Relaxed structures: Ti5Co6Ni

Shear strain was applied to Ti5Co6Ni between [010] and [100]. The strain is the decrease of the right angle between them, in hundredths of a radian. Indices refer to the conventional cell of the ordered crystal (Immm). On the cubic axes of the simpler crystal in which Ti and Ni aren't told apart, [010] is of the type <100> and [100] is of the type <110>. Only the atoms relaxed in the strained cells.

Ti5Co6Ni (Immm), relaxed in PBEsol (VASP):
{"group": "Immm", "cell": {"a": 3.972, "b": 6.158, "c": 11.829}, "sites": [["Co", "4h", 0, 0.2808, 0.5], ["Co", "8l", 0, 0.2347, 0.1686], ["Ni", "2d", 0, 0.5, 0], ["Ti", "2a", 0, 0, 0], ["Ti", "4i", 0, 0, 0.3583], ["Ti", "4j", 0, 0.5, 0.3217]]}

Ti5Co6Ni (Immm), +0.75% shear strain between [010] and [100], relaxed in r2SCAN (VASP):
{"group": "C2/m", "cell": {"a": 7.363, "b": 11.9, "c": 3.992, "beta": 122.4}, "sites": [["Co", "4i", 0.2186, 0, 0.7168], ["Co", "8j", 0.2344, 0.1687, 0.2337], ["Ni", "2d", 0, 0.5, 0.5], ["Ti", "2a", 0, 0, 0], ["Ti", "4g", 0, 0.3589, 0], ["Ti", "4h", 0, 0.1785, 0.5]]}

Ti5Co6Ni (Immm), +0.75% shear strain between [010] and [100], relaxed in PBEsol (VASP):
{"group": "C2/m", "cell": {"a": 7.303, "b": 11.829, "c": 3.972, "beta": 122.52}, "sites": [["Co", "4i", 0.2192, 0, 0.7174], ["Co", "8j", 0.2347, 0.1686, 0.234], ["Ni", "2d", 0, 0.5, 0.5], ["Ti", "2a", 0, 0, 0], ["Ti", "4g", 0, 0.3583, 0], ["Ti", "4h", 0, 0.1783, 0.5]]}

Ti5Co6Ni (Immm), +1.5% shear strain between [010] and [100], relaxed in r2SCAN (VASP):
{"group": "C2/m", "cell": {"a": 7.337, "b": 11.9, "c": 3.992, "beta": 122.09}, "sites": [["Co", "4i", 0.2186, 0, 0.7149], ["Co", "8j", 0.2343, 0.1687, 0.233], ["Ni", "2d", 0, 0.5, 0.5], ["Ti", "2a", 0, 0, 0], ["Ti", "4g", 0, 0.3589, 0], ["Ti", "4h", 0, 0.1785, 0.5]]}

Ti5Co6Ni (Immm), +1.5% shear strain between [010] and [100], relaxed in PBEsol (VASP):
{"group": "C2/m", "cell": {"a": 7.278, "b": 11.829, "c": 3.972, "beta": 122.21}, "sites": [["Co", "4i", 0.2191, 0, 0.7155], ["Co", "8j", 0.2347, 0.1686, 0.2334], ["Ni", "2d", 0, 0.5, 0.5], ["Ti", "2a", 0, 0, 0], ["Ti", "4g", 0, 0.3584, 0], ["Ti", "4h", 0, 0.1783, 0.5]]}

Ti5Co6Ni (Immm), +2.25% shear strain between [010] and [100], relaxed in r2SCAN (VASP):
{"group": "C2/m", "cell": {"a": 7.312, "b": 11.9, "c": 3.992, "beta": 121.79}, "sites": [["Co", "4i", 0.2184, 0, 0.7129], ["Co", "8j", 0.2343, 0.1687, 0.2324], ["Ni", "2d", 0, 0.5, 0.5], ["Ti", "2a", 0, 0, 0], ["Ti", "4g", 0, 0.3589, 0], ["Ti", "4h", 0, 0.1785, 0.5]]}

Ti5Co6Ni (Immm), +2.25% shear strain between [010] and [100], relaxed in PBEsol (VASP):
{"group": "C2/m", "cell": {"a": 7.253, "b": 11.829, "c": 3.972, "beta": 121.91}, "sites": [["Co", "4i", 0.219, 0, 0.7136], ["Co", "8j", 0.2346, 0.1686, 0.2327], ["Ni", "2d", 0, 0.5, 0.5], ["Ti", "2a", 0, 0, 0], ["Ti", "4g", 0, 0.3584, 0], ["Ti", "4h", 0, 0.1783, 0.5]]}
